Relaxed structures: LaY

Films of LaY with (11-20) faces were cut to different thicknesses. Each has the bulk's composition, and bare surfaces. The in-plane lattice was held at the bulk's, and all atoms relaxed.

The (11-20) surface of LaY (P-6m2), 5.3 Å film, relaxed in LDA (VASP):
6
Lattice="5.727 0 0 0 6.1536 0 0 0 16.5515" pbc="T T F"
La 0 3.308 6.479
Y 2.863 0.852 6.595
Y 2.863 4.064 8.276
La 0 6.077 8.276
Y 2.863 0.852 9.956
La 0 3.308 10.073

The (11-20) surface of LaY (P-6m2), 7.1 Å film, relaxed in LDA (VASP):
8
Lattice="5.727 0 0 0 6.1536 0 0 0 18.3273" pbc="T T F"
La 0 3.375 6.451
Y 2.863 0.802 6.589
Y 2.863 4.011 8.322
La 0 0.016 8.439
La 0 3.093 9.888
Y 2.863 0.934 10.005
Y 2.863 3.879 11.738
La 0 0.298 11.876

The (11-20) surface of LaY (P-6m2), 8.9 Å film, relaxed in LDA (VASP):
10
Lattice="5.727 0 0 0 6.1536 0 0 0 20.103" pbc="T T F"
La 0 3.293 6.502
Y 2.863 0.867 6.601
Y 2.863 4.043 8.304
La 0 0.007 8.356
Y 2.863 0.98 10.052
La 0 3.113 10.052
La 0 0.007 11.747
Y 2.863 4.043 11.799
Y 2.863 0.867 13.502
La 0 3.293 13.601

The (11-20) surface of LaY (P-6m2), 10.7 Å film, relaxed in LDA (VASP):
12
Lattice="5.727 0 0 0 6.1536 0 0 0 21.8788" pbc="T T F"
La 0 3.349 6.452
Y 2.863 0.837 6.598
Y 2.863 4.041 8.303
La 0 6.14 8.382
La 0 3.128 9.949
Y 2.863 0.965 10.024
La 0 0.051 11.929
Y 2.863 4.042 11.854
La 0 3.064 13.497
Y 2.863 0.964 13.576
Y 2.863 3.914 15.281
La 0 0.272 15.427
